Relaxed structures: Co3C2Se2O10

In Co3C2Se2O10, one Co atom in 6 (site 1 of 2) was replaced by Fe, Ni or Ir. All runs used one cell of 34 atoms, in which the atoms and the lattice relaxed.

Co3C2Se2O10 (C2/m), spin-polarized, relaxed in PBEsol0:
{"group": "C2/m", "cell": {"a": 9.092, "b": 6.46, "c": 7.729, "beta": 117.13}, "sites": [["C", "4i", 0.0432, 0, 0.4341], ["Co", "2a", 0, 0, 0], ["Co", "4i", 0.1906, 0.5, 0.1811], ["O", "4i", 0.0512, 0, 0.7451], ["O", "4i", 0.059, 0.5, 0.8784], ["O", "4i", 0.1962, 0, 0.5162], ["O", "8j", 0.1966, 0.1882, 0.1533], ["Se", "4i", 0.159, 0.5, 0.7421]]}

Co3C2Se2O10 (C2/m), spin-polarized, relaxed in HSE06:
{"group": "C2/m", "cell": {"a": 9.198, "b": 6.566, "c": 7.909, "beta": 117.68}, "sites": [["C", "4i", 0.0436, 0, 0.4363], ["Co", "2a", 0, 0, 0], ["Co", "4i", 0.1917, 0.5, 0.1812], ["O", "4i", 0.0495, 0, 0.7407], ["O", "4i", 0.0602, 0.5, 0.8806], ["O", "4i", 0.196, 0, 0.5192], ["O", "8j", 0.1976, 0.1866, 0.1526], ["Se", "4i", 0.1584, 0.5, 0.7461]]}

Fe substituting for Co (site 1 of 2) in Co3C2Se2O10 (C2/m), 1 in 6, spin-polarized, relaxed in r2SCAN:
{"group": "C2/m", "cell": {"a": 14.082, "b": 6.46, "c": 9.174, "beta": 98.71}, "sites": [["C", "4i", 0.2175, 0, 0.1745], ["C", "4i", 0.2179, 0.5, 0.6729], ["Co", "2d", 0, 0.5, 0.5], ["Co", "4i", 0.0899, 0, 0.3988], ["Co", "4i", 0.0908, 0.5, 0.8978], ["Fe", "2a", 0, 0, 0], ["O", "4i", 0.0607, 0.5, 0.1188], ["O", "4i", 0.0613, 0, 0.6175], ["O", "4i", 0.1279, 0, 0.1774], ["O", "4i", 0.1284, 0.5, 0.6757], ["O", "4i", 0.2407, 0, 0.4382], ["O", "4i", 0.2414, 0.5, 0.9368], ["O", "8j", 0.0754, 0.3105, 0.3797], ["O", "8j", 0.0777, 0.189, 0.879], ["Se", "4i", 0.129, 0.5, 0.2876], ["Se", "4i", 0.1306, 0, 0.7854]]}

Fe substituting for Co (site 1 of 2) in Co3C2Se2O10 (C2/m), 1 in 6, spin-polarized, relaxed in PBEsol:
{"group": "C2/m", "cell": {"a": 13.851, "b": 6.406, "c": 9.129, "beta": 99.12}, "sites": [["C", "4i", 0.2163, 0.5, 0.675], ["C", "4i", 0.2174, 0, 0.1735], ["Co", "2d", 0, 0.5, 0.5], ["Co", "4i", 0.09, 0.5, 0.9014], ["Co", "4i", 0.0902, 0, 0.3994], ["Fe", "2a", 0, 0, 0], ["O", "4i", 0.0616, 0.5, 0.1192], ["O", "4i", 0.0618, 0, 0.618], ["O", "4i", 0.1248, 0.5, 0.6791], ["O", "4i", 0.1258, 0, 0.1777], ["O", "4i", 0.2421, 0.5, 0.9401], ["O", "4i", 0.2425, 0, 0.438], ["O", "8j", 0.076, 0.1904, 0.8833], ["O", "8j", 0.0768, 0.309, 0.3855], ["Se", "4i", 0.1324, 0.5, 0.291], ["Se", "4i", 0.1325, 0, 0.7884]]}

Fe substituting for Co (site 1 of 2) in Co3C2Se2O10 (C2/m), 1 in 6, spin-polarized, relaxed in PBEsol0:
{"group": "C2/m", "cell": {"a": 13.97, "b": 6.453, "c": 9.095, "beta": 98.65}, "sites": [["C", "4i", 0.2171, 0.5, 0.6729], ["C", "4i", 0.2175, 0, 0.1742], ["Co", "2d", 0, 0.5, 0.5], ["Co", "4i", 0.0901, 0, 0.3996], ["Co", "4i", 0.0906, 0.5, 0.8988], ["Fe", "2a", 0, 0, 0], ["O", "4i", 0.0603, 0.5, 0.1196], ["O", "4i", 0.061, 0, 0.6187], ["O", "4i", 0.1278, 0.5, 0.677], ["O", "4i", 0.1281, 0, 0.1782], ["O", "4i", 0.2417, 0.5, 0.9374], ["O", "4i", 0.2417, 0, 0.4384], ["O", "8j", 0.0765, 0.3119, 0.3796], ["O", "8j", 0.0788, 0.1881, 0.8786], ["Se", "4i", 0.1287, 0.5, 0.288], ["Se", "4i", 0.1304, 0, 0.7864]]}

Fe substituting for Co (site 1 of 2) in Co3C2Se2O10 (C2/m), 1 in 6, spin-polarized, relaxed in HSE06:
{"group": "C2/m", "cell": {"a": 14.184, "b": 6.555, "c": 9.199, "beta": 97.76}, "sites": [["C", "4i", 0.2182, 0, 0.1744], ["C", "4i", 0.2186, 0.5, 0.6739], ["Co", "2d", 0, 0.5, 0.5], ["Co", "4i", 0.0899, 0, 0.3984], ["Co", "4i", 0.0908, 0.5, 0.8977], ["Fe", "2a", 0, 0, 0], ["O", "4i", 0.0593, 0.5, 0.1198], ["O", "4i", 0.0601, 0, 0.6189], ["O", "4i", 0.1298, 0, 0.178], ["O", "4i", 0.1304, 0.5, 0.6776], ["O", "4i", 0.2397, 0, 0.4363], ["O", "4i", 0.2404, 0.5, 0.9359], ["O", "8j", 0.0759, 0.3135, 0.3781], ["O", "8j", 0.0785, 0.1867, 0.8772], ["Se", "4i", 0.1267, 0.5, 0.2855], ["Se", "4i", 0.1285, 0, 0.7839]]}

Ni substituting for Co (site 1 of 2) in Co3C2Se2O10 (C2/m), 1 in 6, spin-polarized, relaxed in r2SCAN:
{"group": "C2/m", "cell": {"a": 13.963, "b": 6.466, "c": 9.165, "beta": 98.89}, "sites": [["C", "4i", 0.216, 0, 0.1719], ["C", "4i", 0.2179, 0.5, 0.6757], ["Co", "2d", 0, 0.5, 0.5], ["Co", "4i", 0.0899, 0, 0.3984], ["Co", "4i", 0.0901, 0.5, 0.9], ["Ni", "2a", 0, 0, 0], ["O", "4i", 0.0612, 0, 0.6201], ["O", "4i", 0.0617, 0.5, 0.1197], ["O", "4i", 0.1257, 0, 0.1756], ["O", "4i", 0.1277, 0.5, 0.6796], ["O", "4i", 0.2414, 0, 0.4363], ["O", "4i", 0.2426, 0.5, 0.9394], ["O", "8j", 0.0753, 0.1892, 0.8823], ["O", "8j", 0.0772, 0.3111, 0.3817], ["Se", "4i", 0.1292, 0, 0.7903], ["Se", "4i", 0.1307, 0.5, 0.289]]}

Ni substituting for Co (site 1 of 2) in Co3C2Se2O10 (C2/m), 1 in 6, spin-polarized, relaxed in PBEsol:
{"group": "C2/m", "cell": {"a": 13.788, "b": 6.37, "c": 9.113, "beta": 99.28}, "sites": [["C", "4i", 0.2152, 0, 0.1724], ["C", "4i", 0.2177, 0.5, 0.6756], ["Co", "2d", 0, 0.5, 0.5], ["Co", "4i", 0.0889, 0, 0.3981], ["Co", "4i", 0.09, 0.5, 0.9002], ["Ni", "2a", 0, 0, 0], ["O", "4i", 0.0615, 0, 0.6196], ["O", "4i", 0.0622, 0.5, 0.1204], ["O", "4i", 0.1234, 0, 0.1768], ["O", "4i", 0.1259, 0.5, 0.6796], ["O", "4i", 0.2412, 0, 0.4378], ["O", "4i", 0.2436, 0.5, 0.9408], ["O", "8j", 0.0765, 0.192, 0.8861], ["O", "8j", 0.0768, 0.3086, 0.3882], ["Se", "4i", 0.1323, 0, 0.7917], ["Se", "4i", 0.1331, 0.5, 0.2922]]}

Ni substituting for Co (site 1 of 2) in Co3C2Se2O10 (C2/m), 1 in 6, spin-polarized, relaxed in PBEsol0:
{"group": "C2/m", "cell": {"a": 13.843, "b": 6.46, "c": 9.082, "beta": 98.82}, "sites": [["C", "4i", 0.2157, 0, 0.1714], ["C", "4i", 0.2175, 0.5, 0.6758], ["Co", "2d", 0, 0.5, 0.5], ["Co", "4i", 0.0901, 0, 0.3994], ["Co", "4i", 0.0902, 0.5, 0.901], ["Ni", "2a", 0, 0, 0], ["O", "4i", 0.0612, 0, 0.621], ["O", "4i", 0.0616, 0.5, 0.1205], ["O", "4i", 0.1255, 0, 0.1759], ["O", "4i", 0.1275, 0.5, 0.6805], ["O", "4i", 0.2419, 0, 0.4365], ["O", "4i", 0.243, 0.5, 0.9402], ["O", "8j", 0.0756, 0.1878, 0.8819], ["O", "8j", 0.0773, 0.3119, 0.3812], ["Se", "4i", 0.129, 0, 0.791], ["Se", "4i", 0.13, 0.5, 0.2898]]}

Ni substituting for Co (site 1 of 2) in Co3C2Se2O10 (C2/m), 1 in 6, spin-polarized, relaxed in HSE06:
{"group": "C2/m", "cell": {"a": 14.063, "b": 6.566, "c": 9.185, "beta": 97.89}, "sites": [["C", "4i", 0.2167, 0, 0.1718], ["C", "4i", 0.2187, 0.5, 0.6768], ["Co", "2d", 0, 0.5, 0.5], ["Co", "4i", 0.09, 0, 0.3983], ["Co", "4i", 0.0903, 0.5, 0.9003], ["Ni", "2a", 0, 0, 0], ["O", "4i", 0.0601, 0, 0.6212], ["O", "4i", 0.0605, 0.5, 0.1206], ["O", "4i", 0.1277, 0, 0.1761], ["O", "4i", 0.1298, 0.5, 0.6813], ["O", "4i", 0.2402, 0, 0.4344], ["O", "4i", 0.2416, 0.5, 0.9388], ["O", "8j", 0.0752, 0.1862, 0.8804], ["O", "8j", 0.0768, 0.3135, 0.3796], ["Se", "4i", 0.127, 0, 0.7884], ["Se", "4i", 0.128, 0.5, 0.2871]]}

Ir substituting for Co (site 1 of 2) in Co3C2Se2O10 (C2/m), 1 in 6, spin-polarized, relaxed in r2SCAN:
{"group": "C2/m", "cell": {"a": 13.76, "b": 6.423, "c": 9.283, "beta": 100.9}, "sites": [["C", "4i", 0.2136, 0, 0.1664], ["C", "4i", 0.2193, 0.5, 0.6817], ["Co", "2d", 0, 0.5, 0.5], ["Co", "4i", 0.0886, 0, 0.3982], ["Co", "4i", 0.0907, 0.5, 0.901], ["Ir", "2a", 0, 0, 0], ["O", "4i", 0.0636, 0.5, 0.1219], ["O", "4i", 0.0656, 0, 0.6186], ["O", "4i", 0.1202, 0, 0.1686], ["O", "4i", 0.1271, 0.5, 0.6821], ["O", "4i", 0.241, 0, 0.4289], ["O", "4i", 0.246, 0.5, 0.9431], ["O", "8j", 0.0761, 0.3102, 0.3819], ["O", "8j", 0.0782, 0.187, 0.8815], ["Se", "4i", 0.1322, 0.5, 0.2946], ["Se", "4i", 0.1387, 0, 0.7871]]}

Ir substituting for Co (site 1 of 2) in Co3C2Se2O10 (C2/m), 1 in 6, spin-polarized, relaxed in PBEsol:
{"group": "C2/m", "cell": {"a": 13.641, "b": 6.373, "c": 9.216, "beta": 100.94}, "sites": [["C", "4i", 0.2132, 0, 0.1669], ["C", "4i", 0.2193, 0.5, 0.6815], ["Co", "2d", 0, 0.5, 0.5], ["Co", "4i", 0.0884, 0, 0.3997], ["Co", "4i", 0.0897, 0.5, 0.9007], ["Ir", "2a", 0, 0, 0], ["O", "4i", 0.0638, 0.5, 0.1218], ["O", "4i", 0.0656, 0, 0.6184], ["O", "4i", 0.1186, 0, 0.1694], ["O", "4i", 0.126, 0.5, 0.6835], ["O", "4i", 0.2409, 0, 0.431], ["O", "4i", 0.246, 0.5, 0.9441], ["O", "8j", 0.076, 0.3085, 0.3877], ["O", "8j", 0.0773, 0.1905, 0.8852], ["Se", "4i", 0.1341, 0.5, 0.2975], ["Se", "4i", 0.1387, 0, 0.7884]]}

Ir substituting for Co (site 1 of 2) in Co3C2Se2O10 (C2/m), 1 in 6, spin-polarized, relaxed in PBEsol0:
{"group": "C2/m", "cell": {"a": 13.657, "b": 6.41, "c": 9.168, "beta": 100.75}, "sites": [["C", "4i", 0.213, 0, 0.1654], ["C", "4i", 0.2189, 0.5, 0.6814], ["Co", "2d", 0, 0.5, 0.5], ["Co", "4i", 0.0884, 0, 0.3987], ["Co", "4i", 0.0907, 0.5, 0.9021], ["Ir", "2a", 0, 0, 0], ["O", "4i", 0.0636, 0.5, 0.1227], ["O", "4i", 0.0653, 0, 0.6193], ["O", "4i", 0.1201, 0, 0.1686], ["O", "4i", 0.127, 0.5, 0.6831], ["O", "4i", 0.2415, 0, 0.4296], ["O", "4i", 0.2467, 0.5, 0.9447], ["O", "8j", 0.077, 0.3113, 0.3819], ["O", "8j", 0.0791, 0.1848, 0.8815], ["Se", "4i", 0.1324, 0.5, 0.2953], ["Se", "4i", 0.1389, 0, 0.7879]]}

Ir substituting for Co (site 1 of 2) in Co3C2Se2O10 (C2/m), 1 in 6, spin-polarized, relaxed in HSE06:
{"group": "C2/m", "cell": {"a": 13.891, "b": 6.516, "c": 9.317, "beta": 100.42}, "sites": [["C", "4i", 0.2114, 0, 0.1652], ["C", "4i", 0.2221, 0.5, 0.6823], ["Co", "2d", 0, 0.5, 0.5], ["Co", "4i", 0.0867, 0, 0.3981], ["Co", "4i", 0.0922, 0.5, 0.8999], ["Ir", "2a", 0, 0, 0], ["O", "4i", 0.0613, 0.5, 0.1233], ["O", "4i", 0.0646, 0, 0.6184], ["O", "4i", 0.1199, 0, 0.1671], ["O", "4i", 0.1318, 0.5, 0.6831], ["O", "4i", 0.238, 0, 0.4266], ["O", "4i", 0.2474, 0.5, 0.9417], ["O", "8j", 0.0752, 0.313, 0.3804], ["O", "8j", 0.0813, 0.1841, 0.8774], ["Se", "4i", 0.1285, 0.5, 0.2932], ["Se", "4i", 0.1372, 0, 0.7852]]}
